Relaxed structures: AlAs

Films of AlAs with (110) faces were cut to different thicknesses. Each has the bulk's composition, and bare surfaces. The in-plane lattice was held at the bulk's, and all atoms relaxed.

The (110) surface of AlAs (F-43m), 12.0 Å film, relaxed in r2SCAN (VASP):
12
Lattice="5.6764 0 0 0 4.0138 0 0 0 23.0354" pbc="T T F"
As 4.32 0 6.283
Al 3.164 2.007 6.973
Al 5.564 0 8.407
As 1.311 2.007 8.53
As 4.18 0 10.475
Al 2.747 2.007 10.551
Al 5.585 0 12.484
As 1.342 2.007 12.56
As 4.149 0 14.505
Al 2.726 2.007 14.628
Al 0.326 0 16.062
As 1.482 2.007 16.752
